Relaxed structures: BaCuAs

One point defect at a time was put into BaCuAs: Cu vacancy; As vacancy; F interstitial. The perfect cell has 24 atoms. Its lattice was held, and the atoms relaxed.

BaCuAs (P63/mmc), relaxed in r2SCAN+SOC:
{"group": "P6_3/mmc", "cell": {"a": 4.338, "c": 9.243}, "sites": [["As", "2c", "1/3", "2/3", 0.25], ["Ba", "2a", 0, 0, 0], ["Cu", "2d", "1/3", "2/3", 0.75]]}

A neutral Cu vacancy in BaCuAs (P63/mmc), 24-atom cell, relaxed in r2SCAN:
{"group": "P-6m2", "cell": {"a": 8.675, "c": 9.248}, "sites": [["As", "1b", 0, 0, 0.5], ["As", "1e", "2/3", "1/3", 0], ["As", "3j", 0.172, 0.3439, 0], ["As", "3k", 0.5016, 0.0032, 0.5], ["Ba", "2h", "1/3", "2/3", 0.2526], ["Ba", "6n", 0.3272, 0.1636, 0.243], ["Cu", "1f", "2/3", "1/3", 0.5], ["Cu", "3j", 0.0055, 0.5028, 0], ["Cu", "3k", 0.1664, 0.3327, 0.5]]}

A neutral Cu vacancy in BaCuAs (P63/mmc), 24-atom cell, relaxed in PBEsol:
{"group": "P-6m2", "cell": {"a": 8.56, "c": 9.137}, "sites": [["As", "1b", 0, 0, 0.5], ["As", "1e", "2/3", "1/3", 0], ["As", "3j", 0.1711, 0.3422, 0], ["As", "3k", 0.5015, 0.003, 0.5], ["Ba", "2h", "1/3", "2/3", 0.2525], ["Ba", "6n", 0.3274, 0.1637, 0.2434], ["Cu", "1f", "2/3", "1/3", 0.5], ["Cu", "3j", 0.0041, 0.502, 0], ["Cu", "3k", 0.1664, 0.3328, 0.5]]}

A neutral Cu vacancy in BaCuAs (P63/mmc), 24-atom cell, relaxed in r2SCAN+SOC:
{"group": "P-6m2", "cell": {"a": 8.676, "c": 9.243}, "sites": [["As", "1b", 0, 0, 0.5], ["As", "1e", "2/3", "1/3", 0], ["As", "3j", 0.1719, 0.3438, 0], ["As", "3k", 0.5016, 0.0032, 0.5], ["Ba", "2h", "1/3", "2/3", 0.2525], ["Ba", "6n", 0.3272, 0.1636, 0.2429], ["Cu", "1f", "2/3", "1/3", 0.5], ["Cu", "3j", 0.0056, 0.5028, 0], ["Cu", "3k", 0.1664, 0.3327, 0.5]]}

A neutral As vacancy in BaCuAs (P63/mmc), 24-atom cell, relaxed in r2SCAN:
{"group": "P-6m2", "cell": {"a": 8.675, "c": 9.248}, "sites": [["As", "1e", "2/3", "1/3", 0], ["As", "3j", 0.1651, 0.3302, 0], ["As", "3k", 0.5024, 0.0049, 0.5], ["Ba", "2h", "1/3", "2/3", 0.2362], ["Ba", "6n", 0.331, 0.1655, 0.2506], ["Cu", "1a", 0, 0, 0], ["Cu", "1f", "2/3", "1/3", 0.5], ["Cu", "3j", 0.5014, 0.0028, 0], ["Cu", "3k", 0.1889, 0.3779, 0.5]]}

A neutral As vacancy in BaCuAs (P63/mmc), 24-atom cell, relaxed in PBEsol:
{"group": "P-6m2", "cell": {"a": 8.56, "c": 9.137}, "sites": [["As", "1e", "2/3", "1/3", 0], ["As", "3j", 0.1652, 0.3305, 0], ["As", "3k", 0.503, 0.0061, 0.5], ["Ba", "2h", "1/3", "2/3", 0.2373], ["Ba", "6n", 0.3315, 0.1658, 0.2496], ["Cu", "1a", 0, 0, 0], ["Cu", "1f", "2/3", "1/3", 0.5], ["Cu", "3j", 0.5009, 0.0017, 0], ["Cu", "3k", 0.1877, 0.3755, 0.5]]}

A neutral As vacancy in BaCuAs (P63/mmc), 24-atom cell, relaxed in r2SCAN+SOC:
{"group": "P-6m2", "cell": {"a": 8.676, "c": 9.243}, "sites": [["As", "1e", "2/3", "1/3", 0], ["As", "3j", 0.1651, 0.3303, 0], ["As", "3k", 0.5024, 0.0048, 0.5], ["Ba", "2h", "1/3", "2/3", 0.2364], ["Ba", "6n", 0.3309, 0.1655, 0.2507], ["Cu", "1a", 0, 0, 0], ["Cu", "1f", "2/3", "1/3", 0.5], ["Cu", "3j", 0.5014, 0.0029, 0], ["Cu", "3k", 0.1886, 0.3772, 0.5]]}

A neutral F interstitial in BaCuAs (P63/mmc), 24-atom cell, relaxed in r2SCAN:
{"group": "P3m1", "cell": {"a": 8.675, "c": 9.248}, "sites": [["As", "1a", 0, 0, 0.2104], ["As", "1b", "1/3", "2/3", 0.7438], ["As", "3d", 0.0001, 0.5001, 0.252], ["As", "3d", 0.3397, 0.1699, 0.7591], ["Ba", "1c", "2/3", "1/3", 0.0069], ["Ba", "1c", "2/3", "1/3", 0.4988], ["Ba", "3d", 0.1639, 0.3277, 0.4976], ["Ba", "3d", 0.1685, 0.3371, 0.9964], ["Cu", "1a", 0, 0, 0.762], ["Cu", "1b", "1/3", "2/3", 0.2508], ["Cu", "3d", 0.3296, 0.1648, 0.2434], ["Cu", "3d", 0.5008, 0.0016, 0.7505], ["F", "1a", 0, 0, 0.5304]]}

A neutral F interstitial in BaCuAs (P63/mmc), 24-atom cell, relaxed in PBEsol:
{"group": "P3m1", "cell": {"a": 8.56, "c": 9.137}, "sites": [["As", "1a", 0, 0, 0.208], ["As", "1b", "1/3", "2/3", 0.7435], ["As", "3d", 0.3388, 0.1694, 0.7598], ["As", "3d", 0.5001, 0.0002, 0.2526], ["Ba", "1c", "2/3", "1/3", 0.0072], ["Ba", "1c", "2/3", "1/3", 0.499], ["Ba", "3d", 0.1644, 0.3288, 0.4977], ["Ba", "3d", 0.1693, 0.3385, 0.9968], ["Cu", "1a", 0, 0, 0.7637], ["Cu", "1b", "1/3", "2/3", 0.2509], ["Cu", "3d", 0.3299, 0.1649, 0.243], ["Cu", "3d", 0.5006, 0.0013, 0.7502], ["F", "1a", 0, 0, 0.5274]]}

A neutral F interstitial in BaCuAs (P63/mmc), 24-atom cell, relaxed in r2SCAN+SOC:
{"group": "P3m1", "cell": {"a": 8.676, "c": 9.243}, "sites": [["As", "1a", 0, 0, 0.2104], ["As", "1b", "1/3", "2/3", 0.7438], ["As", "3d", 0.0001, 0.5001, 0.252], ["As", "3d", 0.3397, 0.1699, 0.7591], ["Ba", "1c", "2/3", "1/3", 0.0067], ["Ba", "1c", "2/3", "1/3", 0.499], ["Ba", "3d", 0.1639, 0.3277, 0.4977], ["Ba", "3d", 0.1685, 0.3371, 0.9963], ["Cu", "1a", 0, 0, 0.7621], ["Cu", "1b", "1/3", "2/3", 0.2508], ["Cu", "3d", 0.3296, 0.1648, 0.2434], ["Cu", "3d", 0.5008, 0.0016, 0.7505], ["F", "1a", 0, 0, 0.5304]]}
